Tetragonal GaAl3S4 from first principles

This crystal was derived from GaAl3Te4 (I-42m; itself made from In3GaTe4 by substitution) by replacing Te by S.

We optimised the atoms and lattice with plane-wave PBEsol, keeping the symmetry. For comparison we relaxed it with the machine-learned potential MACE-MPA-0.

Computing times, on virtual CPUs of a shared Intel Xeon (Granite Rapids) server
Method | k-points | One run
PBEsol | 7×7×7 | 40 s on 1 CPU
HSE06 | 4×4×4 | 3.2 min on 1 CPU
MACE-MPA-0 | n/a | under 1 s on 1 CPU
One run is the wall time to compute the 8-atom cell from scratch, at fixed geometry with those k-points, plus any analysis of its bands, orbitals and charges, which differs between methods.

A machine-learned potential finds that this structure, once disturbed, distorts and gains at least 147 meV per atom. The density of states is a broadened average over interpolated bands, and can be 20% or more from the value at the Fermi level itself. The formation energy's elemental references include the S8 molecule.

The crystal is tetragonal, I-42m (No. 121), with a = 7.364 Å, c = 5.798 Å. Its sites are Al 4c (0, 1/2, 0), 2b (0, 0, 1/2); Ga 2a (0, 0, 0); S 8i (0.169, 0.169, 0.253).

Formation energy (eV/atom): PBEsol gives −0.495, MACE-MPA-0 gives −0.421
Volume per atom (Å³): PBEsol gives 19.65, MACE-MPA-0 gives 21.79
Density of states at E_F (states/eV per atom): PBEsol gives 0.07

It has no band gap in PBEsol, and the states at the Fermi level are mainly S p and Al s.

At 0 K, MACE-MPA-0 finds it unstable, with imaginary vibration at the zone centre (down to 127i cm⁻¹).